Relaxed structures: TiV5Sn2

In TiV5Sn2, one Ti atom in 4 was replaced by Hf or Ta. All runs used one cell of 32 atoms, in which the atoms and the lattice relaxed.

Hf substituting for Ti in TiV5Sn2 (P-4m2), 1 in 4, relaxed in r2SCAN:
{"group": "I-4m2", "cell": {"a": 10.09, "c": 9.822}, "sites": [["Hf", "2a", 0, 0, 0], ["Sn", "8i", 0, 0.2517, 0.6278], ["Sn", "8i", 0, 0.253, 0.1307], ["Ti", "2b", 0, 0, 0.5], ["Ti", "4f", 0, 0.5, 0.0004], ["V", "2c", 0, 0.5, 0.25], ["V", "2d", 0, 0.5, 0.75], ["V", "4e", 0, 0, 0.2603], ["V", "16j", 0.1304, 0.2507, 0.8764], ["V", "16j", 0.1315, 0.2491, 0.3769]]}

Hf substituting for Ti in TiV5Sn2 (P-4m2), 1 in 4, relaxed in PBEsol:
{"group": "I-4m2", "cell": {"a": 10.039, "c": 9.701}, "sites": [["Hf", "2a", 0, 0, 0], ["Sn", "8i", 0, 0.2512, 0.6288], ["Sn", "8i", 0, 0.2533, 0.1309], ["Ti", "2b", 0, 0, 0.5], ["Ti", "4f", 0, 0.5, 0.5012], ["V", "2c", 0, 0.5, 0.25], ["V", "2d", 0, 0.5, 0.75], ["V", "4e", 0, 0, 0.2592], ["V", "16j", 0.1328, 0.2493, 0.3773], ["V", "16j", 0.1329, 0.2504, 0.8772]]}

Hf substituting for Ti in TiV5Sn2 (P-4m2), 1 in 4, relaxed in r2SCAN+SOC:
{"group": "I-4m2", "cell": {"a": 10.093, "c": 9.806}, "sites": [["Hf", "2a", 0, 0, 0], ["Sn", "8i", 0, 0.252, 0.1319], ["Sn", "8i", 0, 0.2528, 0.6274], ["Ti", "2b", 0, 0, 0.5], ["Ti", "4f", 0, 0.5, 0.0039], ["V", "2c", 0, 0.5, 0.25], ["V", "2d", 0, 0.5, 0.75], ["V", "4e", 0, 0, 0.2632], ["V", "16j", 0.1295, 0.2508, 0.8767], ["V", "16j", 0.1331, 0.2489, 0.3773]]}

Hf substituting for Ti in TiV5Sn2 (P-4m2), 1 in 4, relaxed in HSE06 (doubtful: the cells may differ in a second way, such as a distortion that only some of them made, so their differences needn't come from the stated change):
{"group": "I-4m2", "cell": {"a": 10.075, "c": 9.731}, "sites": [["Hf", "2a", 0, 0, 0], ["Sn", "8i", 0, 0.2505, 0.133], ["Sn", "8i", 0, 0.2553, 0.6246], ["Ti", "2b", 0, 0, 0.5], ["Ti", "4f", 0, 0.5, 0.0105], ["V", "2c", 0, 0.5, 0.25], ["V", "2d", 0, 0.5, 0.75], ["V", "4e", 0, 0, 0.2713], ["V", "16j", 0.1273, 0.2521, 0.8754], ["V", "16j", 0.1373, 0.2477, 0.3764]]}

Ta substituting for Ti in TiV5Sn2 (P-4m2), 1 in 4, relaxed in r2SCAN:
{"group": "I-4m2", "cell": {"a": 10.032, "c": 9.862}, "sites": [["Sn", "8i", 0, 0.2503, 0.6285], ["Sn", "8i", 0, 0.2524, 0.1299], ["Ta", "2a", 0, 0, 0], ["Ti", "2b", 0, 0, 0.5], ["Ti", "4f", 0, 0.5, 0.5016], ["V", "2c", 0, 0.5, 0.25], ["V", "2d", 0, 0.5, 0.75], ["V", "4e", 0, 0, 0.2515], ["V", "16j", 0.1286, 0.2491, 0.8771], ["V", "16j", 0.1295, 0.2495, 0.3771]]}

Ta substituting for Ti in TiV5Sn2 (P-4m2), 1 in 4, relaxed in PBEsol:
{"group": "I-4m2", "cell": {"a": 9.987, "c": 9.735}, "sites": [["Sn", "8i", 0, 0.2507, 0.6286], ["Sn", "8i", 0, 0.2521, 0.1308], ["Ta", "2a", 0, 0, 0], ["Ti", "2b", 0, 0, 0.5], ["Ti", "4f", 0, 0.5, 0.5006], ["V", "2c", 0, 0.5, 0.25], ["V", "2d", 0, 0.5, 0.75], ["V", "4e", 0, 0, 0.2534], ["V", "16j", 0.1301, 0.2493, 0.8774], ["V", "16j", 0.1321, 0.2495, 0.3778]]}

Ta substituting for Ti in TiV5Sn2 (P-4m2), 1 in 4, relaxed in r2SCAN+SOC:
{"group": "I-4m2", "cell": {"a": 10.035, "c": 9.851}, "sites": [["Sn", "8i", 0, 0.2502, 0.6288], ["Sn", "8i", 0, 0.2524, 0.13], ["Ta", "2a", 0, 0, 0], ["Ti", "2b", 0, 0, 0.5], ["Ti", "4f", 0, 0.5, 0.502], ["V", "2c", 0, 0.5, 0.25], ["V", "2d", 0, 0.5, 0.75], ["V", "4e", 0, 0, 0.2515], ["V", "16j", 0.129, 0.2491, 0.8773], ["V", "16j", 0.1297, 0.2496, 0.3773]]}

Ta substituting for Ti in TiV5Sn2 (P-4m2), 1 in 4, relaxed in HSE06 (doubtful: the cells may differ in a second way, such as a distortion that only some of them made, so their differences needn't come from the stated change):
{"group": "I-4m2", "cell": {"a": 10.021, "c": 9.764}, "sites": [["Sn", "8i", 0, 0.249, 0.1371], ["Sn", "8i", 0, 0.2535, 0.6304], ["Ta", "2a", 0, 0, 0], ["Ti", "2b", 0, 0, 0.5], ["Ti", "4f", 0, 0.5, 0.0097], ["V", "2c", 0, 0.5, 0.25], ["V", "2d", 0, 0.5, 0.75], ["V", "4e", 0, 0, 0.2604], ["V", "16j", 0.1256, 0.2507, 0.8805], ["V", "16j", 0.1354, 0.2481, 0.3839]]}
